Relaxed structures: AlIn3SbAs3

One point defect at a time was put into AlIn3SbAs3: Sb-on-Al antisite; As-on-In antisite; Al-on-In antisite. The perfect cell has 32 atoms. Its lattice was held, and the atoms relaxed.

A neutral Sb-on-Al antisite in AlIn3SbAs3 (R3m), 32-atom cell, relaxed in PBEsol (VASP):
{"group": "R3m", "cell": {"a": 17.221, "c": 10.583}, "sites": [["Al", "9b", 0.1683, 0.3365, 0.0724], ["As", "9b", 0.0912, 0.1825, 0.6685], ["As", "9b", 0.1701, 0.085, 0.3368], ["As", "18c", 0.0097, 0.2533, 0.0063], ["In", "9b", 0.0831, 0.1663, 0.4194], ["In", "9b", 0.1713, 0.0857, 0.0861], ["In", "18c", 0.0049, 0.2588, 0.7588], ["Sb", "3a", 0, 0, 0.7126], ["Sb", "3a", 0, 0, 0.9824], ["Sb", "9b", 0.1688, 0.3375, 0.3216]]}

A neutral As-on-In antisite in AlIn3SbAs3 (R3m), 32-atom cell, relaxed in PBEsol (VASP):
32
Lattice="6.0958 6.0958 -6.0813 -6.0958 6.0813 -6.0958 -6.0813 6.0958 6.0958" pbc="T T T"
In -1.587 7.65 -7.644
In 1.568 10.594 -7.642
In -4.506 16.683 -7.643
Sb -6.025 6.137 -6.025
Sb 0.077 6.157 -6.009
As -3.13 9.103 -6.028
As 3.013 9.065 -6.04
As -3.08 15.157 -6.02
Al -4.495 7.675 -4.495
Al 1.644 7.673 -4.509
In -1.54 10.582 -4.515
Al -4.52 13.784 -4.52
In -7.643 16.683 -4.506
As -3.08 6.127 -3.08
As 3.012 6.148 -3.094
As 0.136 9.049 -3.106
As -6.028 9.103 -3.13
As -3.129 12.207 -3.129
As -6.02 15.157 -3.08
In 1.53 4.552 -1.587
In -7.644 7.65 -1.587
As -1.628 7.743 -1.628
In -1.581 13.714 -1.581
In -4.515 10.582 -1.54
Sb -0.032 6.263 -0.032
Sb -6.009 6.157 0.077
As -3.106 9.049 0.136
In -1.587 4.552 1.53
Al -4.509 7.673 1.644
In -7.642 10.594 1.568
As -3.094 6.148 3.012
As -6.04 9.065 3.013

A neutral Al-on-In antisite in AlIn3SbAs3 (R3m), 32-atom cell, relaxed in PBEsol (VASP):
32
Lattice="6.0958 6.0958 -6.0813 -6.0958 6.0813 -6.0958 -6.0813 6.0958 6.0958" pbc="T T T"
In -1.573 13.738 -7.659
Sb 0.08 6.144 -6.031
Sb -6.012 6.165 -6.012
As -3.116 9.08 -6.038
As 2.976 9.072 -6.012
As -3.095 15.181 -6.014
In -1.574 4.537 -4.509
Al -4.47 7.683 -4.47
Al 1.57 7.677 -4.467
In -1.572 10.584 -4.503
Al -4.513 13.772 -4.513
As 2.992 6.135 -3.108
As -6.038 9.08 -3.116
As -3.109 12.242 -3.109
As -6.014 15.181 -3.095
As -3.021 6.226 -3.021
As -0.017 9.004 -3.022
In -4.509 4.537 -1.574
In 1.536 4.537 -1.562
Al -1.574 7.667 -1.574
In -4.503 10.584 -1.572
In 1.54 10.595 -1.558
In -7.659 13.738 -1.573
In -1.562 13.744 -1.562
Sb 0.001 6.241 0.001
As -3.022 9.004 -0.017
Sb -6.031 6.144 0.08
In -1.562 4.537 1.536
In -1.558 10.595 1.54
Al -4.467 7.677 1.57
As -3.108 6.135 2.992
As -6.012 9.072 2.976
